Relaxed structures: C7H4BrNO

In C7H4BrNO, every O atom was replaced by S or Se. Each began in the structure of C7H4BrNO, and the atoms and the lattice relaxed within its symmetry.

C7H4BrNS (P21), relaxed in rVV10 (our DFT code):
{"group": "P2_1", "cell": {"a": 3.892, "b": 9.595, "c": 9.316, "beta": 96.43}, "sites": [["Br", "2a", 0.491, 0.9848, 0.1387], ["C", "2a", 0.023, 0.3795, 0.2668], ["C", "2a", 0.0416, 0.637, 0.243], ["C", "2a", 0.1329, 0.5147, 0.3247], ["C", "2a", 0.1423, 0.2742, 0.3634], ["C", "2a", 0.1461, 0.1244, 0.8906], ["C", "2a", 0.1725, 0.8692, 0.8717], ["C", "2a", 0.2471, 0.9908, 0.9466], ["H", "2a", 0.107, 0.1622, 0.3548], ["H", "2a", 0.1214, 0.739, 0.2852], ["H", "2a", 0.2173, 0.2172, 0.954], ["H", "2a", 0.2543, 0.7678, 0.9151], ["N", "2a", 0.3218, 0.5137, 0.4559], ["S", "2a", 0.3691, 0.3493, 0.5091]]}

C7H4BrNS (P21), relaxed in r2SCAN+D3(BJ) (our DFT code):
{"group": "P2_1", "cell": {"a": 3.895, "b": 9.652, "c": 9.378, "beta": 96.88}, "sites": [["Br", "2a", 0.4874, 0.9835, 0.1344], ["C", "2a", 0.0224, 0.3806, 0.2662], ["C", "2a", 0.0424, 0.635, 0.2421], ["C", "2a", 0.132, 0.5142, 0.3234], ["C", "2a", 0.1408, 0.277, 0.363], ["C", "2a", 0.1438, 0.1222, 0.8904], ["C", "2a", 0.1717, 0.87, 0.8711], ["C", "2a", 0.2453, 0.9901, 0.9456], ["H", "2a", 0.1051, 0.1664, 0.3551], ["H", "2a", 0.1225, 0.7357, 0.2839], ["H", "2a", 0.2141, 0.2136, 0.9538], ["H", "2a", 0.2535, 0.7699, 0.9142], ["N", "2a", 0.3184, 0.5131, 0.4537], ["S", "2a", 0.3637, 0.3523, 0.5067]]}

C7H4BrNS (P21), relaxed in r2SCAN+D3(BJ)-ATM (our DFT code):
{"group": "P2_1", "cell": {"a": 3.91, "b": 9.675, "c": 9.441, "beta": 96.77}, "sites": [["Br", "2a", 0.4804, 0.9825, 0.1305], ["C", "2a", 0.0235, 0.381, 0.268], ["C", "2a", 0.0485, 0.6345, 0.2424], ["C", "2a", 0.1347, 0.5143, 0.3239], ["C", "2a", 0.1363, 0.1215, 0.8893], ["C", "2a", 0.1388, 0.278, 0.3648], ["C", "2a", 0.1691, 0.8701, 0.8684], ["C", "2a", 0.2396, 0.9896, 0.9432], ["H", "2a", 0.1012, 0.1677, 0.3579], ["H", "2a", 0.1299, 0.735, 0.2833], ["H", "2a", 0.2043, 0.2124, 0.9528], ["H", "2a", 0.2528, 0.7702, 0.9106], ["N", "2a", 0.3194, 0.5136, 0.4534], ["S", "2a", 0.361, 0.3535, 0.5071]]}

C7H4BrNSe (P21), relaxed in HSE06+D3 (VASP):
{"group": "P2_1", "cell": {"a": 4.1, "b": 9.667, "c": 9.682, "beta": 98.31}, "sites": [["Br", "2a", 0.4928, 0.9791, 0.1278], ["C", "2a", 0.0281, 0.6356, 0.234], ["C", "2a", 0.0407, 0.3814, 0.2577], ["C", "2a", 0.1352, 0.5164, 0.3143], ["C", "2a", 0.1548, 0.8693, 0.8757], ["C", "2a", 0.1567, 0.1208, 0.8933], ["C", "2a", 0.164, 0.2763, 0.3464], ["C", "2a", 0.2448, 0.9872, 0.9473], ["H", "2a", 0.0953, 0.7374, 0.2747], ["H", "2a", 0.1325, 0.1662, 0.3322], ["H", "2a", 0.225, 0.7682, 0.9175], ["H", "2a", 0.2384, 0.2112, 0.9543], ["N", "2a", 0.3194, 0.5235, 0.4386], ["Se", "2a", 0.4014, 0.3512, 0.5013]]}

C7H4BrNSe (P21), relaxed in rVV10 (our DFT code):
{"group": "P2_1", "cell": {"a": 3.973, "b": 9.508, "c": 9.503, "beta": 97.29}, "sites": [["Br", "2a", 0.4907, 0.4793, 0.861], ["C", "2a", 0.0299, 0.6397, 0.2314], ["C", "2a", 0.035, 0.3796, 0.2574], ["C", "2a", 0.1367, 0.5182, 0.3139], ["C", "2a", 0.1587, 0.271, 0.3469], ["C", "2a", 0.1608, 0.1244, 0.8986], ["C", "2a", 0.1669, 0.8673, 0.8779], ["C", "2a", 0.2546, 0.9882, 0.952], ["H", "2a", 0.1014, 0.744, 0.2715], ["H", "2a", 0.1221, 0.1586, 0.3324], ["H", "2a", 0.2407, 0.217, 0.9613], ["H", "2a", 0.2421, 0.7637, 0.9191], ["N", "2a", 0.3284, 0.5266, 0.4406], ["Se", "2a", 0.4109, 0.346, 0.5063]]}

C7H4BrNSe (P21), relaxed in r2SCAN+D3(BJ) (our DFT code):
{"group": "P2_1", "cell": {"a": 3.956, "b": 9.577, "c": 9.602, "beta": 97.75}, "sites": [["Br", "2a", 0.4997, 0.9771, 0.1329], ["C", "2a", 0.0254, 0.6376, 0.2333], ["C", "2a", 0.0393, 0.3808, 0.2584], ["C", "2a", 0.1341, 0.518, 0.3148], ["C", "2a", 0.1583, 0.8676, 0.8761], ["C", "2a", 0.1616, 0.1217, 0.8958], ["C", "2a", 0.1655, 0.2747, 0.3482], ["C", "2a", 0.2493, 0.9867, 0.9491], ["H", "2a", 0.0924, 0.7407, 0.2737], ["H", "2a", 0.134, 0.1636, 0.3344], ["H", "2a", 0.2289, 0.7652, 0.9176], ["H", "2a", 0.2441, 0.2125, 0.958], ["N", "2a", 0.3212, 0.5265, 0.4409], ["Se", "2a", 0.4063, 0.3512, 0.505]]}

C7H4BrNSe (P21), relaxed in r2SCAN+D3(BJ)-ATM (our DFT code):
{"group": "P2_1", "cell": {"a": 3.98, "b": 9.604, "c": 9.638, "beta": 97.81}, "sites": [["Br", "2a", 0.4967, 0.9769, 0.1311], ["C", "2a", 0.0273, 0.6371, 0.2336], ["C", "2a", 0.0411, 0.3811, 0.2587], ["C", "2a", 0.1358, 0.5178, 0.3148], ["C", "2a", 0.156, 0.8678, 0.8753], ["C", "2a", 0.1593, 0.1213, 0.895], ["C", "2a", 0.1669, 0.2753, 0.3482], ["C", "2a", 0.2467, 0.9866, 0.948], ["H", "2a", 0.0941, 0.7399, 0.2739], ["H", "2a", 0.1355, 0.1644, 0.3344], ["H", "2a", 0.2267, 0.7658, 0.9167], ["H", "2a", 0.2417, 0.2118, 0.9569], ["N", "2a", 0.3223, 0.5263, 0.4404], ["Se", "2a", 0.4069, 0.3517, 0.5043]]}
